Ti6PdSb (Pm-3)

The starting structure is a calculated one from the Open Quantum Materials Database.

How was it computed?
Structure relaxed by r2SCAN in our DFT code. Also run on that structure: the hybrid HSE06 (our DFT code) and PBEsol+SOC (VASP). Relaxed separately: PBEsol (our DFT code).

Computing times, on virtual CPUs of a shared AMD EPYC server
Method | k-points | One run
r2SCAN (our DFT code) | 7×7×7 | 21 s on 1 CPU
PBEsol (our DFT code) | 7×7×7 | 15 s on 1 CPU
PBEsol+SOC (VASP) | 7×7×7 | not given
r2SCAN-L (VASP) | 7×7×7 | not given
rSCAN (GPAW) | 7×7×7 | not given
HSE06 (our DFT code) | 6×6×6 | 54 s on 4 CPUs
One run is the wall time to compute the 8-atom cell from scratch, at fixed geometry with those k-points, plus any analysis of its bands, orbitals and charges, which differs between methods.

The resistivity is only the part that phonons cause in a perfect, ordered crystal, by the Boltzmann equation with harmonic phonons and no thermal expansion. In tests, half of 74 compounds measured 1.1 to 2 times r2SCAN's value, or 1.2 to 2.1 times PBEsol's, in part from their defects. A quarter measured more, carbides often several times as much, and a few about a third less than was computed. HSE06 tends to make a metal's bands too wide and its moments too large, so a GGA is often nearer to measurement. The density of states is a broadened average over interpolated bands, and can be 20% or more from the value at the Fermi level itself.

What does the calculation predict?
Formation energy (eV/atom): r2SCAN gives −0.401, PBEsol gives −0.418
Volume per atom (Å³): r2SCAN gives 16.78, PBEsol gives 16.30
Resistivity from phonons at 300 K (mean over directions), in μΩ cm: PBEsol gives 74.4
Bulk modulus (GPa): PBEsol gives 138
Density of states at E_F (states/eV per atom): r2SCAN gives 0.92, HSE06 gives 0.64, PBEsol gives 0.98, PBEsol+SOC gives 1.03
Shear modulus (GPa): PBEsol gives 65
Debye temperature from elasticity (K): PBEsol gives 411

It has no band gap in r2SCAN, and the states at the Fermi level are mainly Ti d. It has none in HSE06 either.

What is known of its stability?
At 0 K, r2SCAN finds no imaginary vibration in a supercell of 64 atoms.

Where are the atoms?
The crystal is cubic (Pm-3). Its primitive cell in extended XYZ format, in Å:
8
Lattice="5.1202 0 0 0 5.1202 0 0 0 5.1202" pbc="T T T"
Ti 1.235 0 2.56
Ti 3.885 0 2.56
Ti 2.56 1.235 0
Ti 2.56 3.885 0
Ti 0 2.56 1.235
Ti 0 2.56 3.885
Pd 0 0 0
Sb 2.56 2.56 2.56